Relaxed structures: Mn3AlTe6

In Mn3AlTe6, one Te atom in 18 (next to 5 Mn) was replaced by P or Sb. All runs used one cell of 30 atoms, in which the atoms and the lattice relaxed.

Mn3AlTe6 (P1), spin-polarized, relaxed in PBEsol:
30
Lattice="6.8457 -3.9397 0.0189 -1.7842 3.9405 9.463 -6.8464 -7.8805 -0.0195" pbc="T T T"
Mn -3.464 -5.91 0.138
Mn 3.382 -5.91 0.157
Mn 3.382 -1.97 0.157
Te -1.086 -9.85 1.43
Te -1.086 -5.91 1.43
Te -1.086 -1.97 1.431
Te -4.671 -7.88 1.464
Te 2.175 -7.88 1.483
Te 2.175 -3.94 1.483
Al -0.841 -9.851 4.065
Al -0.84 -5.911 4.065
Al -0.84 -1.97 4.065
Te 0.5 -7.881 5.107
Te 0.5 -3.941 5.108
Te 0.5 -0.001 5.108
Te -3.141 -5.91 5.227
Te -3.141 -1.969 5.228
Te 3.705 -1.969 5.247
Mn -1.883 -7.879 6.627
Mn -1.883 -3.939 6.627
Mn -1.883 0.001 6.628
Te -0.635 -5.91 8.052
Te -4.148 -3.94 8.114
Te -0.634 -1.97 8.053
Te -4.147 0.001 8.114
Te 2.699 0.001 8.134
Te -0.634 1.971 8.053
Mn -1.811 -3.94 9.422
Mn -1.811 0 9.422
Mn 5.035 0.001 9.441

P substituting for Te (next to 5 Mn) in Mn3AlTe6 (P1), 1 in 18, spin-polarized, relaxed in PBEsol:
30
Lattice="6.7603 -3.8745 -0.0834 -1.9072 3.8676 9.4511 -6.7576 -7.7445 0.0906" pbc="T T T"
Mn 3.343 -5.805 0.123
Mn -3.372 -5.807 0.169
Te -1.168 -9.743 1.296
Te -1.004 -5.754 1.415
Te 2.176 -7.769 1.477
Te 2.202 -3.841 1.511
Te -1.096 -1.925 1.528
Te -4.575 -7.752 1.551
Al -0.937 -9.69 3.944
Al -0.898 -5.848 4.052
Al -0.879 -1.916 4.158
Te 3.521 -1.937 5.041
Te 0.421 -7.811 5.123
Te 0.425 -3.904 5.162
Te 0.406 0.078 5.183
Te -3.155 -5.929 5.286
Te -3.175 -1.839 5.299
Mn -1.979 -3.881 6.624
Mn -1.879 -8.003 6.713
Mn -1.888 0.263 6.724
Te -0.751 -5.884 8.04
Te -0.764 -1.869 8.048
Te 2.527 -0.062 8.018
Te -4.263 -3.892 8.089
Te -4.193 0.06 8.141
P -0.909 1.942 8.116
Mn -1.918 -3.89 9.398
Mn -1.835 0.204 9.4
Mn 1.17 1.917 9.351
Mn -1.881 3.688 9.374

Sb substituting for Te (next to 5 Mn) in Mn3AlTe6 (P1), 1 in 18, spin-polarized, relaxed in PBEsol:
30
Lattice="6.8547 -3.9408 -0.0055 -1.821 3.9419 9.4418 -6.8494 -7.8722 0.0013" pbc="T T T"
Mn -3.455 -5.908 0.15
Mn 3.409 -5.916 0.129
Mn 3.393 -1.963 0.111
Te -4.676 -7.887 1.449
Te 2.199 -3.934 1.438
Te -1.049 -1.971 1.387
Te -1.099 -9.82 1.455
Te 2.197 -7.874 1.469
Te -1.094 -5.931 1.457
Al -0.847 -1.963 4.039
Al -0.868 -9.828 4.084
Al -0.864 -5.923 4.086
Te 0.486 -7.879 5.143
Te 0.483 -3.936 5.084
Te 0.469 0.008 5.116
Te -3.176 -5.901 5.214
Te -3.155 -1.965 5.182
Te 3.682 -1.968 5.238
Mn -1.911 -7.868 6.629
Mn -1.914 -3.931 6.604
Mn -1.91 0 6.627
Te -0.664 -5.893 8.033
Te -0.66 -1.975 8.028
Sb -0.668 1.975 8.036
Te -4.178 -3.924 8.09
Te -4.172 -0.007 8.089
Te 2.667 0.008 8.081
Mn -1.862 -7.836 9.396
Mn -1.848 -3.932 9.408
Mn -1.852 -0.03 9.399
